Relaxed structures: AgCuAl2

A uniaxial stress strained AgCuAl2 along [001]. Positive strain is tensile. Indices refer to the conventional cell of the ordered crystal (Pmm2). On the hexagonal axes of the simpler crystal in which Cu and Ag aren't told apart, [001] is of the type <10-10>. The atoms and the rest of the lattice relaxed, so that the only stress is the imposed one.

AgCuAl2 (Pmm2), relaxed in r2SCAN (VASP):
{"group": "Pmm2", "cell": {"a": 2.864, "b": 4.216, "c": 4.92}, "sites": [["Ag", "1c", 0.5, 0, 0.1694], ["Al", "1b", 0, 0.5, 0.9872], ["Al", "1d", 0.5, 0.5, 0.5114], ["Cu", "1a", 0, 0, 0.6653]]}

AgCuAl2 (Pmm2), relaxed in PBE+D4 (CP2K):
{"group": "Pmm2", "cell": {"a": 2.856, "b": 4.194, "c": 4.92}, "sites": [["Ag", "1c", 0.5, 0, 0.1698], ["Al", "1b", 0, 0.5, 0.9867], ["Al", "1d", 0.5, 0.5, 0.5124], ["Cu", "1a", 0, 0, 0.6644]]}

AgCuAl2 (Pmm2), +1.5% uniaxial strain along [001], relaxed in r2SCAN (VASP):
{"group": "Pmm2", "cell": {"a": 2.847, "b": 4.203, "c": 4.993}, "sites": [["Ag", "1c", 0.5, 0, 0.1705], ["Al", "1b", 0, 0.5, 0.9856], ["Al", "1d", 0.5, 0.5, 0.512], ["Cu", "1a", 0, 0, 0.6652]]}

AgCuAl2 (Pmm2), +1.5% uniaxial strain along [001], relaxed in PBE (VASP):
{"group": "Pmm2", "cell": {"a": 2.881, "b": 4.229, "c": 5.072}, "sites": [["Ag", "1c", 0.5, 0, 0.1709], ["Al", "1b", 0, 0.5, 0.9847], ["Al", "1d", 0.5, 0.5, 0.5129], ["Cu", "1a", 0, 0, 0.6649]]}

AgCuAl2 (Pmm2), +1.5% uniaxial strain along [001], relaxed in PBE+D4 (CP2K):
{"group": "Pmm2", "cell": {"a": 2.838, "b": 4.181, "c": 4.993}, "sites": [["Ag", "1c", 0.5, 0, 0.171], ["Al", "1b", 0, 0.5, 0.9854], ["Al", "1d", 0.5, 0.5, 0.5131], ["Cu", "1a", 0, 0, 0.6639]]}

AgCuAl2 (Pmm2), +3% uniaxial strain along [001], relaxed in r2SCAN (VASP):
{"group": "Pmm2", "cell": {"a": 2.829, "b": 4.192, "c": 5.067}, "sites": [["Ag", "1c", 0.5, 0, 0.1714], ["Al", "1b", 0, 0.5, 0.984], ["Al", "1d", 0.5, 0.5, 0.5126], ["Cu", "1a", 0, 0, 0.6654]]}

AgCuAl2 (Pmm2), +3% uniaxial strain along [001], relaxed in PBE (VASP):
{"group": "Pmm2", "cell": {"a": 2.864, "b": 4.216, "c": 5.147}, "sites": [["Ag", "1c", 0.5, 0, 0.172], ["Al", "1b", 0, 0.5, 0.9832], ["Al", "1d", 0.5, 0.5, 0.5137], ["Cu", "1a", 0, 0, 0.6645]]}

AgCuAl2 (Pmm2), +3% uniaxial strain along [001], relaxed in PBE+D4 (CP2K):
{"group": "Pmm2", "cell": {"a": 2.82, "b": 4.168, "c": 5.067}, "sites": [["Ag", "1c", 0.5, 0, 0.1723], ["Al", "1b", 0, 0.5, 0.984], ["Al", "1d", 0.5, 0.5, 0.514], ["Cu", "1a", 0, 0, 0.663]]}

AgCuAl2 (Pmm2), +4.5% uniaxial strain along [001], relaxed in r2SCAN (VASP):
{"group": "Pmm2", "cell": {"a": 2.807, "b": 4.182, "c": 5.141}, "sites": [["Ag", "1c", 0.5, 0, 0.1725], ["Al", "1b", 0, 0.5, 0.9824], ["Al", "1d", 0.5, 0.5, 0.5128], ["Cu", "1a", 0, 0, 0.6656]]}

AgCuAl2 (Pmm2), +4.5% uniaxial strain along [001], relaxed in PBE (VASP):
{"group": "Pmm2", "cell": {"a": 2.843, "b": 4.204, "c": 5.222}, "sites": [["Ag", "1c", 0.5, 0, 0.1732], ["Al", "1b", 0, 0.5, 0.9816], ["Al", "1d", 0.5, 0.5, 0.5144], ["Cu", "1a", 0, 0, 0.6642]]}

AgCuAl2 (Pmm2), +4.5% uniaxial strain along [001], relaxed in PBE+D4 (CP2K):
{"group": "Pmm2", "cell": {"a": 2.803, "b": 4.156, "c": 5.141}, "sites": [["Ag", "1c", 0.5, 0, 0.1736], ["Al", "1b", 0, 0.5, 0.9823], ["Al", "1d", 0.5, 0.5, 0.5145], ["Cu", "1a", 0, 0, 0.6629]]}

AgCuAl2 (Pmm2), +4.5% uniaxial strain along [001], other dimensions held, relaxed in r2SCAN (VASP):
{"group": "Pmm2", "cell": {"a": 2.865, "b": 4.216, "c": 5.141}, "sites": [["Ag", "1c", 0.5, 0, 0.1715], ["Al", "1b", 0, 0.5, 0.983], ["Al", "1d", 0.5, 0.5, 0.5135], ["Cu", "1a", 0, 0, 0.6654]]}

AgCuAl2 (Pmm2), +4.5% uniaxial strain along [001], other dimensions held, relaxed in PBE (VASP):
{"group": "Pmm2", "cell": {"a": 2.897, "b": 4.244, "c": 5.222}, "sites": [["Ag", "1c", 0.5, 0, 0.1724], ["Al", "1b", 0, 0.5, 0.9823], ["Al", "1d", 0.5, 0.5, 0.5149], ["Cu", "1a", 0, 0, 0.6637]]}

AgCuAl2 (Pmm2), +4.5% uniaxial strain along [001], other dimensions held, relaxed in PBE+D4 (CP2K):
{"group": "Pmm2", "cell": {"a": 2.856, "b": 4.194, "c": 5.141}, "sites": [["Ag", "1c", 0.5, 0, 0.1727], ["Al", "1b", 0, 0.5, 0.9832], ["Al", "1d", 0.5, 0.5, 0.515], ["Cu", "1a", 0, 0, 0.6625]]}
